MgGaInSe2Te2 (C2)

MgGaInSe2Te2 was modelled from MgGaAlSe2Te2 (C2) by replacing Al by In.

How was it computed?
Our DFT code relaxed the cell in r2SCAN, with our DFT code's soft PAW datasets, plane waves to 500 eV, Gaussian smearing of 0.02 eV. That geometry also served for the hybrid HSE06 (VASP). A copy was also relaxed with PBEsol (our DFT code).

Computing times, on virtual CPUs of a shared AMD EPYC server
Method | k-points | One run
r2SCAN (our DFT code) | 5×5×6 | 97 s on 1 CPU
PBEsol (our DFT code) | 5×5×6 | 60 s on 1 CPU
r2SCAN+rVV10 (our DFT code) | 5×5×6 | 53 s on 1 CPU
LMBJ (VASP) | 5×5×6 | not given
HISS (our DFT code) | 3×3×4 | 95 s on 1 CPU
HSE06 (VASP) | 3×3×4 | not given
One run is the wall time to compute the 7-atom cell from scratch, at fixed geometry with those k-points, plus any analysis of its bands, orbitals and charges, which differs between methods.

Spin-orbit coupling is left out of the properties listed below, though the crystal holds Te.

Where are the atoms?
Monoclinic, C2 (No. 5), with a = 8.430 Å, b = 11.781 Å, c = 5.958 Å, β = 133.5°
Mg 2a (0, 0.0008, 0)
In 2b (0, 0.7320, 1/2)
Ga 2a (0, 0.4926, 0)
Se 4c (0.243, 0.6155, 0.019)
Te 4c (0.213, 0.3582, 0.483)

Mg has 2 Se at 2.62 and 2 Te at 2.81 Å; In has 2 Se at 2.63 and 2 Te at 2.78 Å; Ga has 2 Se at 2.45 and 2 Te at 2.62 Å.

What is known of its stability?
At 0 K, r2SCAN finds no imaginary vibration at the zone centre.

What does the calculation predict?
Property | Method and value
Band gap (eV) | r2SCAN gives 1.64, HSE06 gives 1.95, PBEsol gives 1.08
Formation energy (eV/atom) | r2SCAN gives −0.759, PBEsol gives −0.575
Volume per atom (Å³) | r2SCAN gives 30.65, PBEsol gives 29.53
Mean static permittivity | r2SCAN gives 9.8
Bulk modulus (GPa) | PBEsol gives 30
Harmonic-mean electron mass (m_e) | r2SCAN gives 0.189, PBEsol gives 0.134

In r2SCAN the gap is direct; the valence edge is mainly Te p. Local-orbital vdW-DF in the program SIESTA disagrees on the volume per atom, giving 33.55 Å³.